Computed properties of C2N2Te3 (Pnma)

C2N2Te3 was modelled from C2N2Se3 (Pnma) by replacing Se by Te.

r2SCAN+D3(BJ): meta-GGA DFT (our DFT code), gave the structure
G0W0@r2SCAN: many-body GW (VASP), at the r2SCAN+D3(BJ) geometry

Computing times, on virtual CPUs of a shared AMD EPYC server
Method | k-points | One run
r2SCAN+D3(BJ) (our DFT code) | 2×2×5 | 92 s on 2 CPUs
r2SCAN+D3(BJ) (VASP) | 2×2×5 | not given
MS-PBEl (VASP) | 2×2×5 | not given
mBJ (VASP) | 2×2×5 | not given
DD-RSH-CAM (our DFT code) | 1×1×3 | 56 s on 2 CPUs
HSE06+D3(BJ) (our DFT code) | 2×2×4 | 2.3 min on 4 CPUs
G0W0@r2SCAN (VASP) | 1×1×3 | not given
evGW@r2SCAN (VASP) | 1×1×3 | not given
One run is the wall time to compute the 28-atom cell from scratch, at fixed geometry with those k-points, plus any analysis of its bands, orbitals and charges, which differs between methods. One run of DD-RSH-CAM (our DFT code) leaves out the run for its permittivity. Semilocal runs correct the energies, forces and stresses of HSE06+D3(BJ) (our DFT code) for a coarse k-mesh, and a single run's time leaves them out.

The G0W0@r2SCAN gap is rough, as its basis and k-mesh aren't fully converged. Spin-orbit coupling is left out of the properties listed below, though the crystal holds Te. The formation energy's elemental references include diamond-cubic C.

data_C2N2Te3
_symmetry_space_group_name_H-M 'Pnma'
_symmetry_Int_Tables_number 62
_cell_length_a 10.213
_cell_length_b 14.661
_cell_length_c 4.778
_cell_angle_alpha 90
_cell_angle_beta 90
_cell_angle_gamma 90
loop_
_atom_site_label
_atom_site_fract_x
_atom_site_fract_y
_atom_site_fract_z
C1 0.2879 0.0991 0.4866
N1 0.1946 0.0934 0.6249
Te1 0.4495 0.1061 0.2298
Te2 0.0586 0.25 0.9925

Band gap (eV): r2SCAN+D3(BJ) gives 1.73, G0W0@r2SCAN gives 3.08
Formation energy (eV/atom): r2SCAN+D3(BJ) gives 0.491
Volume per atom (Å³): r2SCAN+D3(BJ) gives 25.55

In r2SCAN+D3(BJ) the gap is nearly direct; the valence edge is mainly Te p; the conduction edge is mainly Te p. evGW@r2SCAN tends to overestimate gaps. The self-consistent evGW@r2SCAN in the program VASP gives a band gap of 3.56 eV. Local-orbital LDA in the program CP2K disagrees on the volume per atom, giving 23.57 Å³. The machine-learned potential SevenNet-0+D3(BJ) has no result, as it relaxes the parent to another structure.

At 0 K, r2SCAN+D3(BJ) finds no imaginary vibration at the zone centre. In r2SCAN+D3(BJ) it is unstable against its elements.